Relaxed structures: Mo2CSi

In Mo2CSi, one Mo atom in 18 was replaced by V or Nb. All runs used one cell of 36 atoms, in which the atoms and the lattice relaxed.

Mo2CSi (P-6m2), relaxed in HSE06:
{"group": "P-6m2", "cell": {"a": 2.958, "c": 6.468}, "sites": [["C", "1c", "1/3", "2/3", 0], ["Mo", "2g", 0, 0, 0.2143], ["Si", "1d", "1/3", "2/3", 0.5]]}

Mo2CSi (P-6m2), relaxed in HSEsol:
{"group": "P-6m2", "cell": {"a": 2.942, "c": 6.444}, "sites": [["C", "1c", "1/3", "2/3", 0], ["Mo", "2g", 0, 0, 0.2142], ["Si", "1d", "1/3", "2/3", 0.5]]}

V substituting for Mo in Mo2CSi (P-6m2), 1 in 18, relaxed in r2SCAN:
{"group": "R3m", "cell": {"a": 8.906, "c": 19.52}, "sites": [["C", "9b", 0.2211, 0.1105, 0.8335], ["C", "9b", 0.2218, 0.4436, 0.166], ["C", "9b", 0.222, 0.4441, 0.8334], ["Mo", "3a", 0, 0, 0.095], ["Mo", "3a", 0, 0, 0.2381], ["Mo", "3a", 0, 0, 0.4273], ["Mo", "3a", 0, 0, 0.5694], ["Mo", "3a", 0, 0, 0.9041], ["Mo", "18c", 0.0007, 0.3319, 0.7617], ["Mo", "18c", 0.0014, 0.3342, 0.2382], ["Si", "9b", 0.2131, 0.1066, 0.6671], ["Si", "9b", 0.2217, 0.4433, 0.0001], ["Si", "9b", 0.2221, 0.111, 0.9998], ["V", "3a", 0, 0, 0.7678]]}

V substituting for Mo in Mo2CSi (P-6m2), 1 in 18, relaxed in PBEsol:
{"group": "R3m", "cell": {"a": 8.835, "c": 19.516}, "sites": [["C", "9b", 0.221, 0.1105, 0.8333], ["C", "9b", 0.2219, 0.4437, 0.1661], ["C", "9b", 0.222, 0.444, 0.8334], ["Mo", "3a", 0, 0, 0.0956], ["Mo", "3a", 0, 0, 0.2377], ["Mo", "3a", 0, 0, 0.428], ["Mo", "3a", 0, 0, 0.5694], ["Mo", "3a", 0, 0, 0.9034], ["Mo", "18c", 0.0005, 0.3321, 0.7622], ["Mo", "18c", 0.0011, 0.3341, 0.2377], ["Si", "9b", 0.2144, 0.1072, 0.6671], ["Si", "9b", 0.2217, 0.4434, 0.0001], ["Si", "9b", 0.2218, 0.1109, 0.9998], ["V", "3a", 0, 0, 0.7673]]}

V substituting for Mo in Mo2CSi (P-6m2), 1 in 18, relaxed in HSE06:
{"group": "R3m", "cell": {"a": 8.843, "c": 19.439}, "sites": [["C", "9b", 0.2212, 0.1106, 0.8334], ["C", "9b", 0.2218, 0.4437, 0.1661], ["C", "9b", 0.2221, 0.4442, 0.8334], ["Mo", "3a", 0, 0, 0.095], ["Mo", "3a", 0, 0, 0.2378], ["Mo", "3a", 0, 0, 0.4276], ["Mo", "3a", 0, 0, 0.5696], ["Mo", "3a", 0, 0, 0.9038], ["Mo", "18c", 0.0008, 0.3319, 0.7618], ["Mo", "18c", 0.0012, 0.3339, 0.238], ["Si", "9b", 0.214, 0.107, 0.6668], ["Si", "9b", 0.2219, 0.4437, 0.0003], ["Si", "9b", 0.2221, 0.111, 0.9998], ["V", "3a", 0, 0, 0.7684]]}

V substituting for Mo in Mo2CSi (P-6m2), 1 in 18, relaxed in HSEsol:
{"group": "R3m", "cell": {"a": 8.795, "c": 19.365}, "sites": [["C", "9b", 0.221, 0.1105, 0.8332], ["C", "9b", 0.2219, 0.4438, 0.1661], ["C", "9b", 0.2221, 0.4442, 0.8334], ["Mo", "3a", 0, 0, 0.0951], ["Mo", "3a", 0, 0, 0.238], ["Mo", "3a", 0, 0, 0.4275], ["Mo", "3a", 0, 0, 0.5696], ["Mo", "3a", 0, 0, 0.9037], ["Mo", "18c", 0.0008, 0.332, 0.7618], ["Mo", "18c", 0.0012, 0.334, 0.238], ["Si", "9b", 0.2145, 0.1073, 0.6668], ["Si", "9b", 0.2217, 0.4433, 0.0003], ["Si", "9b", 0.2219, 0.111, 0.9998], ["V", "3a", 0, 0, 0.768]]}

Nb substituting for Mo in Mo2CSi (P-6m2), 1 in 18, relaxed in r2SCAN:
{"group": "R3m", "cell": {"a": 8.945, "c": 19.572}, "sites": [["C", "9b", 0.2209, 0.4417, 0.5011], ["C", "9b", 0.2214, 0.1107, 0.5008], ["C", "9b", 0.2219, 0.111, 0.1661], ["Mo", "3a", 0, 0, 0.0947], ["Mo", "3a", 0, 0, 0.2373], ["Mo", "3a", 0, 0, 0.4297], ["Mo", "3a", 0, 0, 0.5733], ["Mo", "3a", 0, 0, 0.9048], ["Mo", "18c", 0.0001, 0.3357, 0.762], ["Mo", "18c", 0.0015, 0.3338, 0.9046], ["Nb", "3a", 0, 0, 0.7627], ["Si", "9b", 0.2191, 0.4383, 0.3314], ["Si", "9b", 0.2196, 0.1098, 0.3333], ["Si", "9b", 0.2217, 0.4433, 0.6666]]}

Nb substituting for Mo in Mo2CSi (P-6m2), 1 in 18, relaxed in PBEsol:
{"group": "R3m", "cell": {"a": 8.872, "c": 19.571}, "sites": [["C", "9b", 0.2208, 0.4416, 0.5009], ["C", "9b", 0.2212, 0.1106, 0.5008], ["C", "9b", 0.222, 0.111, 0.1662], ["Mo", "3a", 0, 0, 0.0953], ["Mo", "3a", 0, 0, 0.237], ["Mo", "3a", 0, 0, 0.4299], ["Mo", "3a", 0, 0, 0.5726], ["Mo", "3a", 0, 0, 0.9042], ["Mo", "18c", 0.0001, 0.3356, 0.7625], ["Mo", "18c", 0.0012, 0.3337, 0.9041], ["Nb", "3a", 0, 0, 0.7628], ["Si", "9b", 0.2194, 0.4388, 0.3317], ["Si", "9b", 0.2202, 0.1101, 0.3333], ["Si", "9b", 0.2218, 0.4437, 0.6666]]}

Nb substituting for Mo in Mo2CSi (P-6m2), 1 in 18, relaxed in HSE06:
{"group": "R3m", "cell": {"a": 8.883, "c": 19.495}, "sites": [["C", "9b", 0.2206, 0.4413, 0.5011], ["C", "9b", 0.2216, 0.1108, 0.5008], ["C", "9b", 0.2219, 0.1109, 0.1661], ["Mo", "3a", 0, 0, 0.0949], ["Mo", "3a", 0, 0, 0.2372], ["Mo", "3a", 0, 0, 0.43], ["Mo", "3a", 0, 0, 0.5732], ["Mo", "3a", 0, 0, 0.9045], ["Mo", "18c", 0.0017, 0.3338, 0.9045], ["Mo", "18c", 0.0026, 0.3334, 0.0955], ["Nb", "3a", 0, 0, 0.7631], ["Si", "9b", 0.2193, 0.4386, 0.3309], ["Si", "9b", 0.2195, 0.1097, 0.3334], ["Si", "9b", 0.2217, 0.4434, 0.6667]]}

Nb substituting for Mo in Mo2CSi (P-6m2), 1 in 18, relaxed in HSEsol:
{"group": "R3m", "cell": {"a": 8.832, "c": 19.427}, "sites": [["C", "9b", 0.2206, 0.4412, 0.5011], ["C", "9b", 0.2216, 0.1108, 0.5008], ["C", "9b", 0.2219, 0.111, 0.1661], ["Mo", "3a", 0, 0, 0.095], ["Mo", "3a", 0, 0, 0.2372], ["Mo", "3a", 0, 0, 0.43], ["Mo", "3a", 0, 0, 0.5731], ["Mo", "3a", 0, 0, 0.9044], ["Mo", "18c", 0.0016, 0.3338, 0.9045], ["Mo", "18c", 0.0026, 0.3334, 0.0955], ["Nb", "3a", 0, 0, 0.763], ["Si", "9b", 0.2193, 0.4387, 0.331], ["Si", "9b", 0.2196, 0.1098, 0.3334], ["Si", "9b", 0.2218, 0.4436, 0.6667]]}
